Relaxed structures from a DFT study of P on Ti's site in Pb2ZrTiO6 (R3m)

They can include metastable forms and reference structures, such as a clean host or a free molecule. Learned potentials proposed many of the starting structures, and made any amorphous part.

A periodic cell (O36PPb12Ti5Zr6, charge +1), relaxed in r2SCAN:
60
Lattice="5.7339 -6.621 -4.7477 -2.867 8.2762 -4.7477 5.7339 6.621 4.7477" pbc="T T T"
O 4.11 2.37 -7.517
P 2.867 1.646 -6.353
O 4.123 0.921 -5.465
O 2.858 3.099 -5.476
O 5.711 -1.628 -5.317
O 4.314 5.732 -5.309
O 1.433 5.75 -5.318
O 7.173 5.834 -5.28
Pb 2.869 -1.594 -4.812
Pb 0.032 3.303 -4.803
Pb 5.707 3.3 -4.793
Zr 5.756 -0.017 -3.865
Zr 2.866 4.992 -3.864
Zr 8.606 5.015 -3.837
O 7.241 -0.854 -2.856
O 4.19 -0.832 -2.867
O 5.722 1.755 -2.862
O 1.37 4.046 -2.87
O 4.35 4.032 -2.868
O 2.87 6.691 -2.856
O 4.229 9.061 -2.853
O 7.096 4.109 -2.844
O 8.598 6.846 -2.77
O 1.499 9.044 -2.847
O 7.357 8.985 -2.764
Pb 2.901 1.7 -2.477
Pb 5.736 -3.376 -2.421
Pb 8.595 1.705 -2.42
Pb 5.756 6.636 -2.438
Pb -0.02 6.671 -2.423
Ti 8.597 -1.67 -1.479
Ti 2.885 -1.649 -1.502
Ti 0.01 3.319 -1.509
Ti 5.736 3.3 -1.486
Ti 2.871 8.313 -1.47
O 7.335 7.535 -0.723
O 5.746 4.989 -0.583
O 1.407 7.485 -0.553
O 4.325 7.477 -0.564
O 2.834 -0.006 -0.529
O 8.607 -0.017 -0.533
O 10.066 2.441 -0.542
O 1.412 2.483 -0.522
O 4.299 2.479 -0.513
O 7.165 2.46 -0.527
O 2.872 9.952 -0.527
O 4.285 12.459 -0.544
Pb 5.753 0.059 -0.015
Pb 2.877 4.934 -0.032
Zr 2.827 1.63 0.905
Zr 8.658 1.639 0.906
Zr 5.728 6.62 0.862
O 2.85 3.403 1.885
O 8.619 3.388 1.897
O 4.25 5.745 1.882
O 7.244 5.732 1.865
O 5.746 8.371 1.873
O 4.368 10.726 1.906
Pb 5.772 3.337 2.323
Pb 5.753 6.623 4.584

A periodic cell (O36PPb12Ti5Zr6, charge -1), relaxed in r2SCAN:
60
Lattice="5.7339 -6.621 -4.7477 -2.867 8.2762 -4.7477 5.7339 6.621 4.7477" pbc="T T T"
O 4.143 2.678 -7.974
Pb 2.779 4.424 -7.215
P 2.944 1.092 -6.121
O 7.191 5.883 -5.255
O 5.701 -1.728 -5.229
O 4.11 0.504 -5.176
O 2.435 3.575 -5.156
O 4.364 5.778 -5.212
O 1.365 6.103 -5.047
Pb 5.882 3.24 -4.803
Pb 0.125 3.375 -4.834
Pb 2.958 -1.777 -4.727
Zr 8.651 4.937 -3.873
Zr 2.929 5 -3.858
Zr 5.755 -0.104 -3.848
O 7.019 8.862 -3.049
O 7.297 -0.923 -2.875
O 5.842 1.725 -2.946
O 0.239 1.772 -2.917
O 6.973 4.179 -2.939
O 1.438 8.948 -2.873
O 4.228 -0.878 -2.766
O 4.278 3.973 -2.784
O 1.19 4.353 -2.845
O 2.856 6.738 -2.756
O 4.117 9.096 -2.849
Pb 0.261 6.603 -2.59
O 8.651 6.578 -2.579
Pb 8.592 1.643 -2.477
Pb 2.909 1.684 -2.511
Pb 5.759 6.755 -2.548
Ti 8.553 -1.657 -1.49
Ti 2.902 -1.61 -1.463
Ti 0.046 3.335 -1.515
Ti 5.735 3.371 -1.543
Ti 2.877 8.291 -1.498
O 2.793 0.092 -0.663
O 7.267 2.564 -0.659
O 1.643 2.693 -0.701
O 8.476 0.016 -0.619
O 4.459 2.344 -0.603
O 7.324 7.186 -0.59
O 1.411 7.406 -0.555
O 4.359 7.53 -0.556
O 10.198 2.327 -0.518
O 5.652 4.927 -0.531
O 2.665 9.918 -0.497
O 4.314 12.391 -0.47
Pb 5.629 -0.021 -0.114
Pb 11.365 0.114 -0.08
Pb 2.874 4.975 -0.077
Zr 2.942 1.72 0.795
Zr 8.473 1.672 0.854
Zr 5.755 6.624 0.863
O 3.028 3.444 1.881
O 7.209 5.603 1.866
O 4.284 5.806 1.925
O 8.71 3.314 2.028
O 4.248 10.568 1.984
Pb 5.677 3.53 2.326

A periodic cell (O36PPb12Ti5Zr6, atomic moments summing to 0.8 μB), relaxed in r2SCAN:
60
Lattice="5.7339 -6.621 -4.7477 -2.867 8.2762 -4.7477 5.7339 6.621 4.7477" pbc="T T T"
O 4.184 2.585 -7.781
O 2.947 0.032 -7.355
Pb 2.82 4.467 -7.207
P 2.887 1.073 -6.164
O 5.647 -1.664 -5.287
O 4.141 0.81 -5.281
O 7.202 5.9 -5.261
O 2.575 3.44 -5.199
O 4.37 5.77 -5.221
O 1.398 6.01 -5.143
Pb 0.154 3.327 -4.837
Pb 5.806 3.255 -4.804
Zr 5.757 -0.09 -3.852
Zr 2.902 4.949 -3.885
Zr 8.641 4.912 -3.893
O 7.1 8.918 -2.992
O 7.262 -0.915 -2.872
O 5.824 1.742 -2.924
O 0.205 1.774 -2.913
O 7.009 4.179 -2.917
O 1.465 8.947 -2.864
O 4.169 -0.798 -2.826
O 4.328 4.026 -2.807
O 1.24 4.297 -2.835
O 2.917 6.73 -2.808
O 4.132 9.101 -2.839
Pb 0.237 6.574 -2.555
Pb 2.915 1.639 -2.484
Pb 8.57 1.652 -2.461
Pb 5.611 6.629 -2.537
Ti 8.566 -1.668 -1.48
Ti 2.897 -1.629 -1.473
Ti 0.02 3.32 -1.513
Ti 5.736 3.351 -1.529
Ti 2.873 8.3 -1.5
O 8.473 0.015 -0.602
O 2.806 0.066 -0.62
O 4.409 2.406 -0.58
O 1.546 2.635 -0.609
O 7.253 2.589 -0.618
O 5.674 4.977 -0.572
O 7.347 7.296 -0.594
O 1.42 7.401 -0.571
O 4.364 7.525 -0.569
O 10.146 2.362 -0.535
O 2.714 9.925 -0.506
O 4.323 12.394 -0.491
Pb 5.67 -0.044 -0.089
Pb 2.854 4.937 -0.054
Pb 11.419 0.109 -0.043
Pb 8.644 4.796 0.019
Zr 2.924 1.684 0.846
Zr 8.506 1.625 0.865
Zr 5.728 6.616 0.877
O 3.001 3.435 1.892
O 7.188 5.61 1.865
O 4.247 5.809 1.91
O 4.28 10.593 1.945
O 8.7 3.358 1.955
Pb 5.708 3.494 2.323

A periodic cell (O36PPb12Ti5Zr6, atomic moments summing to 0.8 μB), relaxed in r2SCAN:
60
Lattice="5.7339 -6.621 -4.7477 -2.867 8.2762 -4.7477 5.7339 6.621 4.7477" pbc="T T T"
Pb 2.91 1.675 -9.281
O 3.146 -0.008 -7.663
O 4.212 2.738 -7.669
P 2.859 1.668 -5.762
O 5.531 -1.577 -5.388
O 4.342 5.594 -5.386
O 1.461 5.822 -5.318
O 7.169 5.836 -5.313
O 1.652 0.841 -5.194
O 4.168 1.031 -5.18
O 2.753 3.117 -5.177
Pb 5.757 3.343 -4.809
Zr 5.74 -0.025 -3.885
Zr 8.579 4.949 -3.921
Zr 2.866 5.012 -3.884
O 7.142 -1.029 -2.904
O 4.132 -0.784 -2.886
O 5.834 1.721 -2.879
O 0.143 1.79 -2.863
O 4.341 4.009 -2.896
O 7.056 4.102 -2.895
O 1.276 4.275 -2.868
O 3.051 6.719 -2.892
O 7.031 8.915 -2.929
O 1.511 8.97 -2.85
O 4.161 9.137 -2.923
Pb 5.931 -3.386 -2.567
Pb -0.111 6.508 -2.554
Pb 8.503 1.731 -2.492
Pb 5.714 6.849 -2.516
Pb 2.864 1.629 -2.409
Ti 2.923 -1.651 -1.519
Ti 8.627 -1.663 -1.525
Ti -0.002 3.298 -1.545
Ti 5.711 3.399 -1.543
Ti 2.834 8.281 -1.533
O 2.806 0.007 -0.556
O 8.381 -0.039 -0.593
O 4.352 2.46 -0.599
O 10.053 2.465 -0.583
O 7.167 2.551 -0.618
O 1.48 2.685 -0.554
O 4.432 7.577 -0.607
O 2.834 9.907 -0.598
O 4.381 12.297 -0.593
O 5.703 5.001 -0.549
O 1.485 7.389 -0.549
Pb 5.804 0.063 -0.114
Pb 2.853 4.935 -0.107
Pb 8.581 4.948 -0.065
Pb 5.651 9.981 -0.1
Zr 8.592 1.706 0.811
Zr 2.971 1.664 0.865
Zr 5.682 6.64 0.919
O 8.598 3.438 1.847
O 2.977 3.46 1.82
O 4.337 10.589 1.817
O 7.164 5.676 1.886
O 4.135 5.863 1.891
Pb 5.87 3.381 2.262

A periodic cell (O36PPb12Ti5Zr6, charge -1), relaxed in r2SCAN:
60
Lattice="5.7339 -6.621 -4.7477 -2.867 8.2762 -4.7477 5.7339 6.621 4.7477" pbc="T T T"
O 1.529 2.6 -7.367
P 2.426 1.979 -6.123
O 7.058 5.503 -5.381
O 4.269 5.776 -5.319
O 4.406 0.302 -5.189
O 2.558 3.314 -5.205
O 1.388 5.808 -5.235
O 6.037 -1.886 -5.043
Pb 3.038 -1.553 -4.862
Pb 5.714 3.402 -4.824
Pb -2.812 8.182 -4.734
Zr 8.615 4.892 -3.894
Zr 5.848 0.042 -3.833
Zr 2.796 4.999 -3.847
O -1.248 8.783 -3.154
O 8.169 6.591 -3.057
O 7.104 3.877 -2.953
O 1.687 -0.68 -2.914
O 4.426 4.177 -2.927
O 2.805 6.743 -2.856
O 1.662 9.214 -2.906
O 4.429 -1.128 -2.832
O 7.402 -0.83 -2.793
O 5.577 1.702 -2.753
O 1.362 4.044 -2.781
O 4.342 8.957 -2.794
Pb 5.758 -3.099 -2.575
Pb 5.744 6.593 -2.567
Pb 2.963 1.643 -2.518
Pb 8.81 1.636 -2.405
Pb -0.264 6.791 -2.427
Ti 2.903 -1.654 -1.512
Ti 8.614 -1.668 -1.49
Ti 5.803 3.318 -1.515
Ti 2.909 8.224 -1.501
Ti 0.088 3.313 -1.445
O 3.203 0.074 -0.713
O 1.455 2.288 -0.657
O 4.3 2.693 -0.582
O 5.912 5.044 -0.638
O 6.961 7.799 -0.579
O 2.991 9.922 -0.593
O 8.745 -0.084 -0.451
O 7.125 2.419 -0.488
O 10.045 2.486 -0.471
O 4.2 7.346 -0.485
O 1.407 7.544 -0.539
O 4.268 12.625 -0.484
Pb 5.717 -0.02 -0.079
Pb 2.887 4.96 -0.079
Pb 5.66 9.982 0.001
Zr 2.941 1.685 0.773
Zr 8.574 1.703 0.904
Zr 5.76 6.596 0.874
O 2.785 3.413 1.818
O 5.541 8.387 1.85
O 8.499 3.386 1.991
O 4.362 5.651 1.951
O 4.348 10.843 2.091
Pb 5.668 3.199 2.26

A periodic cell (O36PPb12Ti5Zr6, charge -1), relaxed in r2SCAN:
60
Lattice="5.7339 -6.621 -4.7477 -2.867 8.2762 -4.7477 5.7339 6.621 4.7477" pbc="T T T"
Pb 2.855 1.675 -9.449
O 4.298 2.498 -7.75
Pb 2.904 4.485 -7.352
O 5.537 -1.55 -5.326
O 4.177 0.931 -5.27
O 2.896 3.15 -5.285
O 1.431 5.561 -5.315
O 4.313 5.718 -5.277
O 7.138 5.774 -5.321
P 2.877 1.663 -4.837
Pb 5.86 3.351 -4.813
Zr 8.639 4.912 -3.971
Zr 5.732 -0.032 -3.824
Zr 2.876 4.993 -3.815
O 7.183 9.105 -3.059
O 8.627 6.665 -3.044
O 7.245 -0.933 -2.901
O 5.806 1.754 -2.872
O 4.398 4.066 -2.856
O 7.109 4.105 -2.921
O 2.847 6.74 -2.886
O 4.168 9.094 -2.881
O 4.216 -0.812 -2.758
O 0.14 1.729 -2.819
O 1.406 4.049 -2.802
O 1.506 9.084 -2.841
Pb -0.339 6.955 -2.601
Pb 8.535 1.669 -2.482
Pb 6.172 6.834 -2.545
Pb 2.584 1.497 -2.253
Ti 5.708 3.401 -1.554
Ti 2.966 -1.746 -1.484
Ti 8.535 -1.713 -1.498
Ti -0.036 3.427 -1.471
Ti 2.867 8.204 -1.497
O 7.208 2.545 -0.661
O 8.501 -0.016 -0.613
O 9.966 2.55 -0.632
O 5.897 5.054 -0.589
O 7.327 7.543 -0.581
O 2.799 9.911 -0.615
O 4.35 12.255 -0.644
O 1.439 7.447 -0.524
O 4.342 7.515 -0.533
O 4.451 2.619 -0.43
O 3 -0.297 -0.274
O 1.282 2.777 -0.278
Pb 8.583 4.855 -0.059
Pb 5.691 -0.038 -0.04
Pb 2.789 4.95 -0.049
Pb 5.706 9.989 -0.036
Zr 2.959 1.706 0.788
Zr 8.492 1.665 0.785
Zr 5.68 6.589 0.908
O 8.596 3.435 1.794
O 4.413 10.667 1.81
O 2.919 3.396 1.906
O 4.212 5.728 1.872
O 7.289 5.844 1.932
Pb 5.7 3.263 2.254

A periodic cell (O36PPb12Ti5Zr6, charge -1), relaxed in r2SCAN:
60
Lattice="5.7339 -6.621 -4.7477 -2.867 8.2762 -4.7477 5.7339 6.621 4.7477" pbc="T T T"
Pb 2.897 1.678 -9.209
O 4.18 2.934 -7.761
O 3.27 -0.08 -7.717
P 2.853 1.676 -5.753
O 5.457 -1.577 -5.386
O 4.351 5.55 -5.401
O 1.479 5.842 -5.304
O 7.168 5.89 -5.291
O 1.665 0.761 -5.081
O 4.171 1.04 -5.019
O 2.681 3.068 -4.904
Pb 5.728 3.348 -4.818
Zr 5.729 0.001 -3.906
Zr 8.589 4.912 -3.948
Zr 2.859 4.985 -3.9
O 7.115 -1.125 -2.954
O 6.869 8.776 -3.036
O 5.917 1.718 -2.865
O 7.012 4.173 -2.912
O 1.212 4.386 -2.859
O 3.102 6.735 -2.915
O 4.065 9.244 -2.947
O 4.157 -0.78 -2.844
O 0.224 1.798 -2.85
O 4.329 4.016 -2.848
O 1.44 8.917 -2.827
Pb 5.868 -3.288 -2.608
Pb -0.068 6.535 -2.582
Pb 2.85 1.628 -2.464
Pb 8.534 1.695 -2.532
Pb 5.718 6.77 -2.514
Ti 8.635 -1.66 -1.55
Ti 2.835 8.278 -1.558
Ti 2.898 -1.651 -1.516
Ti 0 3.31 -1.544
Ti 5.73 3.396 -1.542
O 8.283 -0.029 -0.656
O 7.231 2.624 -0.656
O 4.427 2.413 -0.591
O 10.11 2.419 -0.558
O 1.535 2.782 -0.588
O 4.445 7.605 -0.608
O 2.748 9.895 -0.615
O 4.41 12.213 -0.611
O 2.797 -0.029 -0.514
O 5.676 4.984 -0.501
O 1.526 7.335 -0.541
Pb 5.77 0.035 -0.133
Pb 2.872 4.958 -0.123
Pb 8.606 4.985 -0.078
Pb 5.687 9.965 -0.11
Zr 2.987 1.693 0.833
Zr 8.545 1.725 0.78
Zr 5.722 6.647 0.924
O 8.658 3.435 1.84
O 3.132 3.481 1.809
O 4.292 10.485 1.808
O 7.152 5.659 1.947
O 4.115 5.946 1.908
Pb 5.859 3.357 2.217

A periodic cell (O78PPb26Ti12Zr13, charge +1), relaxed in r2SCAN:
130
Lattice="11.4679 -3.3105 4.7477 8.6009 1.6552 -9.4954 2.867 8.2762 9.4954" pbc="T T T"
O 9.843 2.375 -7.552
P 8.601 1.655 -6.371
O 7.347 0.931 -5.494
O 9.857 0.933 -5.5
O 8.603 3.103 -5.498
O 12.865 0.847 -5.353
O 15.78 0.813 -5.295
Pb 11.447 3.305 -4.825
Zr 11.472 0.015 -3.901
Zr 8.601 4.969 -3.899
Zr 17.255 -0.027 -3.848
O 15.702 -0.88 -2.896
O 12.968 -0.849 -2.907
O 17.234 1.73 -2.886
O 5.745 1.76 -2.906
O 11.445 1.766 -2.909
O 7.091 4.069 -2.912
O 10.11 4.08 -2.906
O 12.807 4.11 -2.879
O 18.825 -0.936 -2.795
Pb 8.61 1.671 -2.491
Pb 14.335 1.668 -2.452
Pb 11.468 6.621 -2.444
Ti 14.349 -1.655 -1.518
Ti 5.723 3.302 -1.514
Ti 11.462 3.336 -1.512
Ti 17.209 3.311 -1.518
O 2.834 0 -0.571
O 8.604 0.011 -0.591
O 14.326 0.002 -0.599
O 18.647 2.433 -0.605
O 4.279 2.464 -0.565
O 7.153 2.483 -0.582
O 10.028 2.502 -0.584
O 12.891 2.488 -0.596
O 15.772 2.482 -0.59
O 11.458 5.004 -0.563
O 17.227 4.959 -0.584
O 10.053 7.489 -0.573
O 12.888 7.494 -0.57
Pb 11.462 0.005 -0.052
Pb 17.233 0 -0.076
Pb 8.616 4.974 -0.05
Pb 5.734 0.017 -0.044
Pb 14.325 4.972 -0.043
Zr 2.825 1.622 0.895
Zr 8.6 1.664 0.857
Zr 14.338 1.656 0.859
Zr 11.467 6.693 0.892
O 14.318 3.426 1.848
O 11.463 -1.566 1.864
O 4.358 0.763 1.867
O 7.073 0.787 1.869
O 10.107 0.766 1.868
O 12.821 0.766 1.867
O 15.847 0.773 1.862
O 2.846 3.385 1.854
O 8.617 3.43 1.854
O 20.083 3.376 1.853
O 18.738 5.748 1.86
O 7.254 5.754 1.858
O 9.956 5.793 1.858
O 12.978 5.785 1.852
O 15.683 5.751 1.853
O 11.466 8.506 1.952
Pb 8.603 -1.636 2.306
Pb 14.341 -1.641 2.304
Pb 5.731 3.318 2.298
Pb 11.471 3.327 2.296
Pb 17.197 3.306 2.296
Pb 8.621 8.28 2.276
Pb 14.331 8.294 2.279
Ti 5.754 -0.004 3.245
Ti 11.469 0.004 3.229
Ti 8.603 4.975 3.229
Ti 14.335 4.978 3.228
Ti 20.07 4.98 3.231
O 17.198 1.66 4.145
O 18.642 4.141 4.15
O 8.635 6.663 4.14
O 14.297 6.662 4.138
O 10.05 -0.861 4.184
O 12.877 -0.864 4.184
O 5.742 1.655 4.165
O 11.469 1.653 4.155
O 4.3 4.137 4.157
O 10.034 4.146 4.153
O 12.902 4.146 4.15
O 7.168 4.165 4.165
O 15.768 4.16 4.157
O 20.104 6.618 4.182
Pb 8.604 1.647 4.704
Pb 14.334 1.64 4.698
Pb 5.741 6.62 4.698
Pb 17.211 6.638 4.699
Pb 11.475 6.658 4.657
Zr 5.734 3.312 5.614
Zr 11.47 3.322 5.606
Zr 17.202 3.314 5.608
Zr 8.608 8.286 5.593
O 7.253 2.411 6.605
O 9.946 2.44 6.603
O 12.992 2.435 6.6
O 15.684 2.411 6.599
O 5.736 5.077 6.613
O 11.472 5.074 6.604
O 17.194 5.079 6.595
O 4.399 7.41 6.601
O 7.114 7.432 6.601
O 10.134 7.422 6.576
O 12.807 7.427 6.575
Pb 11.475 -0.02 7.022
Pb 8.627 4.97 7.045
Pb 14.329 4.969 7.03
Ti 14.332 1.651 7.972
Ti 5.736 6.622 7.979
Ti 11.471 6.638 7.965
O 12.892 0.775 8.884
O 14.321 3.301 8.903
O 7.172 5.804 8.905
O 10.034 5.805 8.893
O 12.916 5.808 8.889
O 15.785 5.786 8.899
O 18.681 5.818 8.886
Pb 11.477 3.317 9.442
Zr 14.341 4.969 10.345
Zr 8.607 4.972 10.359
O 12.825 4.081 11.35
O 8.625 6.721 11.369
Pb 14.346 4.985 14.087

A periodic cell (O78PPb26Ti12Zr13, charge -1), relaxed in r2SCAN:
130
Lattice="11.4679 -3.3105 4.7477 8.6009 1.6552 -9.4954 2.867 8.2762 9.4954" pbc="T T T"
O 15.695 0.822 -5.337
O 7.318 0.9 -5.316
O 9.909 0.92 -5.299
O 12.805 0.912 -5.3
O 8.597 3.152 -5.301
P 8.605 1.655 -4.836
Pb 11.596 3.386 -4.761
Zr 17.089 0.047 -3.934
Zr 11.485 -0.028 -3.815
Zr 8.606 4.998 -3.823
O 18.654 -0.82 -3.037
O 12.98 -0.873 -2.854
O 17.206 1.779 -2.89
O 12.824 4.107 -2.9
O 15.66 -0.859 -2.845
O 5.893 1.732 -2.801
O 11.477 1.747 -2.819
O 10.092 4.034 -2.834
O 7.108 4.085 -2.798
Pb 11.516 6.612 -2.459
Pb 14.31 1.672 -2.407
Pb 8.471 1.559 -2.23
Ti 14.403 -1.68 -1.456
Ti 17.259 3.249 -1.47
Ti 11.434 3.27 -1.498
Ti 5.762 3.362 -1.481
O 4.267 2.51 -0.669
O 11.508 4.982 -0.653
O 2.956 -0.013 -0.567
O 14.324 0.007 -0.565
O 15.801 2.423 -0.557
O 18.637 2.357 -0.554
O 12.966 2.526 -0.579
O 10.008 7.41 -0.572
O 12.952 7.416 -0.568
O 17.206 4.907 -0.52
O 10.162 2.547 -0.361
O 8.619 -0.229 -0.269
O 7.034 2.66 -0.291
Pb 0.007 0.013 0.015
Pb 5.746 -0.017 -0.006
Pb 11.463 -0.01 -0.012
Pb 17.076 0.062 -0.017
Pb 8.592 4.949 -0.012
Pb 14.383 4.951 -0.025
Zr 2.96 1.751 0.811
Zr 11.491 6.509 0.815
Zr 8.6 1.672 0.937
Zr 14.304 1.683 0.892
Zr 17.171 6.632 0.908
O 1.44 0.828 1.716
O 11.474 8.293 1.713
O 15.84 0.733 1.835
O 4.428 0.812 1.846
O 11.44 -1.543 1.863
O 7.104 0.807 1.948
O 10.132 0.808 1.928
O 12.802 0.781 1.879
O 14.395 3.387 1.935
O 20.076 3.403 1.881
O 2.926 3.462 1.861
O 7.26 5.673 1.892
O 9.964 5.706 1.868
O 13.002 5.692 1.875
O 15.703 5.713 1.921
O 18.709 5.729 1.877
O 8.66 3.383 1.986
Pb 8.544 -1.587 2.249
Pb 9.076 8.527 2.189
Pb 13.899 8.569 2.196
Pb 14.297 -1.616 2.282
Pb 5.831 3.337 2.31
Pb 11.414 3.294 2.338
Pb 17.132 3.398 2.338
Ti 5.65 0.007 3.259
Ti 11.445 0.006 3.259
Ti 8.638 5.029 3.287
Ti 14.315 5.043 3.284
Ti 20.074 4.975 3.261
O 12.899 -0.825 4.149
O 9.992 -0.774 4.17
O 5.724 1.672 4.195
O 11.455 1.659 4.216
O 17.082 1.726 4.169
O 4.335 4.141 4.184
O 12.911 4.146 4.22
O 18.625 4.131 4.184
O 7.213 4.179 4.226
O 10.084 4.184 4.217
O 15.771 4.224 4.238
O 20.005 6.598 4.199
O 8.742 6.669 4.209
O 14.228 6.662 4.225
Pb 8.615 1.681 4.728
Pb 14.431 1.774 4.725
Pb 5.662 6.591 4.719
Pb 17.184 6.582 4.739
Pb 11.46 6.444 4.759
Zr 5.78 3.319 5.638
Zr 11.502 3.235 5.674
Zr 17.263 3.342 5.668
Zr 8.583 8.249 5.673
O 15.71 2.496 6.645
O 11.46 5.047 6.618
O 5.715 5.08 6.617
O 7.101 7.389 6.632
O 7.251 2.438 6.674
O 9.925 2.48 6.666
O 13.039 2.489 6.7
O 17.211 5.09 6.663
O 4.403 7.407 6.651
O 10.155 7.46 6.716
O 12.805 7.461 6.723
Pb 11.437 -0.513 6.951
Pb 8.656 4.85 7.093
Pb 14.398 4.872 7.093
Ti 14.307 1.599 8.026
Ti 5.76 6.623 8.009
Ti 11.491 6.592 8.048
O 10.054 5.673 8.928
O 12.922 5.678 8.916
O 7.191 5.755 8.928
O 12.965 0.713 8.979
O 14.402 3.267 8.986
O 15.808 5.769 8.962
O 18.715 5.902 9.017
Pb 11.438 3.367 9.477
Zr 14.333 4.953 10.4
O 12.799 4.09 11.385
O 8.652 6.746 11.356

A periodic cell (O78PPb26Ti12Zr13, atomic moments summing to 0.8 μB), relaxed in r2SCAN:
130
Lattice="11.4679 -3.3105 4.7477 8.6009 1.6552 -9.4954 2.867 8.2762 9.4954" pbc="T T T"
Pb 8.599 1.656 -9.244
P 8.595 1.646 -5.742
O 12.848 0.827 -5.302
O 15.73 0.836 -5.345
O 7.378 0.83 -5.182
O 9.903 0.993 -5.171
O 8.499 3.102 -5.165
Pb 11.536 3.333 -4.774
Zr 17.151 0.053 -3.886
Zr 11.485 -0.031 -3.836
Zr 8.605 4.985 -3.845
O 18.474 -1.029 -2.906
O 15.58 -0.798 -2.897
O 5.82 1.762 -2.873
O 17.177 1.784 -2.869
O 10.095 4.023 -2.875
O 12.801 4.118 -2.879
O 12.909 -0.982 -2.842
O 11.527 1.727 -2.843
O 7.046 4.177 -2.843
Pb 8.597 1.631 -2.372
Pb 14.352 1.69 -2.425
Pb 11.483 6.624 -2.43
Ti 14.337 -1.653 -1.495
Ti 5.747 3.313 -1.512
Ti 11.453 3.285 -1.508
Ti 17.235 3.282 -1.483
O 14.287 -0.008 -0.564
O 15.788 2.436 -0.558
O 18.655 2.439 -0.565
O 4.322 2.457 -0.621
O 12.931 2.534 -0.556
O 11.428 4.948 -0.615
O 17.188 4.946 -0.553
O 12.962 7.33 -0.588
O 10.032 7.46 -0.552
O 2.845 -0.013 -0.547
O 8.557 -0.014 -0.546
O 10.058 2.436 -0.541
O 7.186 2.534 -0.542
Pb 14.319 4.957 -0.056
Pb 5.751 -0.034 -0.027
Pb 11.454 0.007 -0.02
Pb 17.132 0.038 -0.03
Pb 8.569 4.95 -0.019
Zr 2.93 1.669 0.855
Zr 8.592 1.651 0.914
Zr 14.315 1.672 0.888
Zr 11.441 6.553 0.862
Zr 17.177 6.611 0.886
O 1.333 1.064 1.844
O 2.986 3.455 1.836
O 12.955 5.616 1.842
O 11.716 8.243 1.837
O 11.526 -1.552 1.882
O 10.101 0.731 1.882
O 15.816 0.722 1.863
O 4.403 0.761 1.875
O 7.065 0.793 1.889
O 12.775 0.829 1.87
O 8.624 3.388 1.916
O 14.416 3.393 1.926
O 20.133 3.398 1.871
O 7.22 5.684 1.881
O 9.922 5.715 1.885
O 18.67 5.671 1.873
O 15.615 5.818 1.883
Pb 8.565 -1.648 2.316
Pb 14.304 -1.631 2.313
Pb 5.775 3.3 2.32
Pb 11.431 3.308 2.327
Pb 17.199 3.3 2.321
Pb 14.192 8.196 2.253
Pb 8.59 8.435 2.251
Ti 5.676 -0.012 3.249
Ti 11.459 -0.008 3.256
Ti 8.601 5.007 3.264
Ti 14.316 4.958 3.25
Ti 20.069 4.972 3.26
O 14.169 6.678 4.133
O 10.024 -0.837 4.192
O 12.956 -0.726 4.154
O 5.698 1.661 4.183
O 11.408 1.656 4.188
O 17.113 1.665 4.192
O 7.18 4.131 4.191
O 12.903 4.115 4.198
O 18.646 4.078 4.174
O 4.318 4.174 4.186
O 10.044 4.175 4.206
O 15.776 4.233 4.212
O 19.916 6.61 4.17
O 8.611 6.655 4.187
Pb 8.596 1.684 4.719
Pb 14.36 1.651 4.696
Pb 11.458 6.526 4.735
Pb 5.711 6.6 4.719
Pb 17.235 6.613 4.688
Zr 5.752 3.314 5.635
Zr 11.466 3.277 5.644
Zr 17.2 3.317 5.641
Zr 8.582 8.261 5.661
O 12.941 2.339 6.64
O 9.911 2.465 6.637
O 5.794 5.078 6.608
O 17.329 5.074 6.63
O 4.354 7.331 6.635
O 12.776 7.426 6.634
O 7.049 7.464 6.622
O 7.229 2.421 6.653
O 15.644 2.539 6.667
O 11.517 5.036 6.65
O 10.075 7.334 6.66
Pb 11.612 -0.074 6.997
Pb 8.599 4.934 7.075
Pb 14.336 4.947 7.09
Ti 14.345 1.645 7.993
Ti 5.718 6.62 8.007
Ti 11.47 6.612 8.006
O 12.929 0.654 8.88
O 15.828 5.705 8.943
O 7.199 5.816 8.912
O 12.935 5.819 8.94
O 18.756 5.898 8.896
O 14.253 3.277 8.96
O 10.071 5.735 8.955
Pb 11.442 3.354 9.466
Zr 14.326 4.96 10.411
O 12.76 4.141 11.384
O 8.636 6.714 11.37

A periodic cell (O36PPb12Ti5Zr6, charge +1), relaxed in r2SCAN:
60
Lattice="5.7339 -6.621 -4.7477 -2.867 8.2762 -4.7477 5.7339 6.621 4.7477" pbc="T T T"
O 2.902 0.217 -7.496
O 4.112 2.358 -7.497
P 2.923 1.651 -6.341
O 1.683 0.918 -5.456
O 2.907 3.09 -5.458
O 4.18 0.924 -5.443
O 5.799 -1.63 -5.317
O 1.394 5.738 -5.271
O 4.263 5.731 -5.311
O 7.098 5.806 -5.194
Pb 0.125 3.254 -4.816
Pb 5.765 3.357 -4.783
Zr 5.655 0.014 -3.877
Zr 2.899 5.004 -3.833
Zr 8.647 5.001 -3.832
O 7.17 -0.835 -2.865
O 1.427 4.019 -2.865
O 4.216 9.091 -2.852
O 4.171 -0.863 -2.832
O 5.789 1.757 -2.835
O 4.424 4.078 -2.841
O 7.167 4.085 -2.808
O 2.871 6.693 -2.816
O 1.482 9.036 -2.805
O 7.345 8.989 -2.74
Pb 2.66 1.643 -2.519
Pb 8.374 1.697 -2.454
Pb 0.046 6.682 -2.452
Pb 5.85 -3.373 -2.441
Pb 5.846 6.676 -2.424
Ti 2.926 -1.667 -1.5
Ti -0.055 3.314 -1.505
Ti 5.671 3.311 -1.466
Ti 2.88 8.3 -1.46
Ti 8.623 -1.673 -1.447
O 4.365 7.492 -0.558
O 4.233 12.497 -0.551
O 2.758 -0.013 -0.509
O 8.505 -0.029 -0.492
O 7.156 2.447 -0.518
O 1.418 2.481 -0.52
O 10.052 2.479 -0.52
O 5.833 5.001 -0.55
O 1.444 7.474 -0.522
O 2.893 9.958 -0.514
O 4.317 2.5 -0.449
Pb 0.145 -0.054 -0.138
Pb 8.45 5.031 -0.085
Pb 5.849 0.076 -0.036
Pb 2.644 4.911 -0.037
Zr 2.877 1.635 0.891
Zr 8.716 1.628 0.904
Zr 5.6 6.568 0.914
O 2.722 3.383 1.919
O 8.49 3.377 1.934
O 7.227 5.794 1.855
O 5.834 8.352 1.881
O 4.433 10.738 1.911
O 4.183 5.72 1.964
Pb 5.923 3.241 2.292
